Relaxed structures: InTe

The amount of Se in strained InTe was varied, by putting it in place of one Te atom in cells of 32 and 8 atoms. In each cell the atoms and the lattice normal to the strained plane relaxed.

InTe (I4/mcm), under +1% of biaxial strain in the (001) plane, relaxed in PBEsol:
{"group": "I4/mcm", "cell": {"a": 8.416, "c": 7.013}, "sites": [["In", "4a", 0, 0, 0.25], ["In", "4b", 0, 0.5, 0.25], ["Te", "8h", 0.1864, 0.3136, 0.5]]}

Se substituting for Te in InTe (I4/mcm), under +1% of biaxial strain in the (001) plane, 6.25% Se, relaxed in PBEsol:
{"group": "Imm2", "cell": {"a": 11.901, "b": 13.937, "c": 11.901}, "sites": [["In", "4d", 0, 0.1254, 0.9999], ["In", "4d", 0, 0.1255, 0.4991], ["In", "4d", 0, 0.375, 0.5009], ["In", "4d", 0, 0.3776, 0.0043], ["In", "8e", 0.2468, 0.3773, 0.2497], ["In", "8e", 0.2494, 0.3745, 0.7506], ["Se", "2b", 0, 0.5, 0.173], ["Te", "2a", 0, 0, 0.1869], ["Te", "2a", 0, 0, 0.813], ["Te", "2b", 0, 0.5, 0.814], ["Te", "4c", 0.1868, 0, 0.4982], ["Te", "4c", 0.1873, 0.5, 0.5013], ["Te", "4d", 0, 0.2491, 0.6874], ["Te", "4d", 0, 0.2516, 0.3121], ["Te", "8e", 0.1863, 0.2514, 0.0013]]}

Se substituting for Te in InTe (I4/mcm), under +1% of biaxial strain in the (001) plane, 25% Se, relaxed in PBEsol:
8
Lattice="4.2078 -4.2078 3.4492 -4.2078 4.2078 3.4492 -4.2078 -4.2078 -3.4492" pbc="T T T"
Se -1.456 -5.664 0
Te -2.661 -1.573 0
In -0.034 -4.242 1.69
In -0.011 -0.011 1.725
In -4.242 -0.034 1.759
Te -1.573 -2.661 3.449
Te -2.634 1.573 3.449
In -0.011 -0.011 5.174
